Relaxed structures: HfV2MoO6

In HfV2MoO6, every V atom was replaced by Nb or Ta. Each began in the structure of HfV2MoO6, and the atoms and the lattice relaxed within its symmetry.

HfV2MoO6 (R3), spin-polarized, relaxed in PBEsol (doubtful):
{"group": "R3", "cell": {"a": 4.998, "c": 14.787}, "sites": [["Hf", "3a", 0, 0, 0.9978], ["Mo", "3a", 0, 0, 0.4921], ["O", "9b", 0.0056, 0.6514, 0.5687], ["O", "9b", 0.0079, 0.3549, 0.0667], ["V", "3a", 0, 0, 0.3105], ["V", "3a", 0, 0, 0.8109]]}

HfNb2MoO6 (R3), spin-polarized, unstable to distortion according to a learned potential, relaxed in PBEsol (doubtful: two programs disagree under PBEsol):
{"group": "R3", "cell": {"a": 5.008, "c": 15.921}, "sites": [["Hf", "3a", 0, 0, 0.9887], ["Mo", "3a", 0, 0, 0.4843], ["Nb", "3a", 0, 0, 0.3085], ["Nb", "3a", 0, 0, 0.8083], ["O", "9b", 0.0003, 0.3249, 0.3964], ["O", "9b", 0.0044, 0.6781, 0.8981]]}

HfTa2MoO6 (R3), spin-polarized, unstable to distortion according to a learned potential, relaxed in PBEsol (doubtful):
{"group": "R3", "cell": {"a": 4.956, "c": 16.192}, "sites": [["Hf", "3a", 0, 0, 0.011], ["Mo", "3a", 0, 0, 0.5158], ["O", "9b", 0.0149, 0.6763, 0.768], ["O", "9b", 0.017, 0.3381, 0.2714], ["Ta", "3a", 0, 0, 0.1904], ["Ta", "3a", 0, 0, 0.6913]]}

HfNb2MoO6 (R3), held on the lattice of HfV2MoO6, relaxed in r2SCAN (doubtful: two programs disagree under PBEsol):
{"group": "R3", "cell": {"a": 5.161, "c": 14.52}, "sites": [["Hf", "3a", 0, 0, 0.0043], ["Mo", "3a", 0, 0, 0.512], ["Nb", "3a", 0, 0, 0.1896], ["Nb", "3a", 0, 0, 0.6856], ["O", "9b", 0.0005, 0.654, 0.4316], ["O", "9b", 0.0097, 0.3344, 0.9321]]}

HfNb2MoO6 (R3), held on the lattice of HfV2MoO6, relaxed in PBEsol (doubtful: two programs disagree under PBEsol):
{"group": "R3", "cell": {"a": 4.998, "c": 14.785}, "sites": [["Hf", "3a", 0, 0, 0.9889], ["Mo", "3a", 0, 0, 0.4841], ["Nb", "3a", 0, 0, 0.31], ["Nb", "3a", 0, 0, 0.8072], ["O", "9b", 0.0017, 0.3384, 0.3974], ["O", "9b", 0.0073, 0.6696, 0.8969]]}
